Relaxed structures: CSe2

In CSe2, every Se atom was replaced by O, S or Te. Each began in the structure of CSe2, and the atoms and the lattice relaxed within its symmetry.

CSe2 (Cmce), relaxed in optB88-vdW (CP2K):
{"group": "Cmce", "cell": {"a": 6.573, "b": 5.781, "c": 9.07}, "sites": [["C", "4a", 0, 0, 0], ["Se", "8f", 0, 0.2182, 0.1278]]}

CO2 (Cmce), unstable to distortion according to a learned potential, relaxed in rVV10 (VASP):
{"group": "Cmce", "cell": {"a": 5.332, "b": 4.777, "c": 6.445}, "sites": [["C", "4a", 0, 0, 0], ["O", "8f", 0, 0.1992, 0.1074]]}

CO2 (Cmce), unstable to distortion according to a learned potential, relaxed in optB88-vdW (CP2K):
{"group": "Cmce", "cell": {"a": 5.227, "b": 4.88, "c": 6.44}, "sites": [["C", "4a", 0, 0, 0], ["O", "8f", 0, 0.188, 0.1137]]}

CS2 (Cmce), relaxed in rVV10 (VASP):
{"group": "Cmce", "cell": {"a": 6.098, "b": 5.339, "c": 9.064}, "sites": [["C", "4a", 0, 0, 0], ["S", "8f", 0, 0.2017, 0.1249]]}

CTe2 (Cmce), relaxed in LDA (SIESTA) (doubtful: it relaxed to a cell whose proportions differ from the given one's by over 8%):
{"group": "Cmce", "cell": {"a": 6.086, "b": 5.823, "c": 8.93}, "sites": [["C", "4a", 0, 0, 0], ["Te", "8f", 0, 0.2444, 0.6405]]}
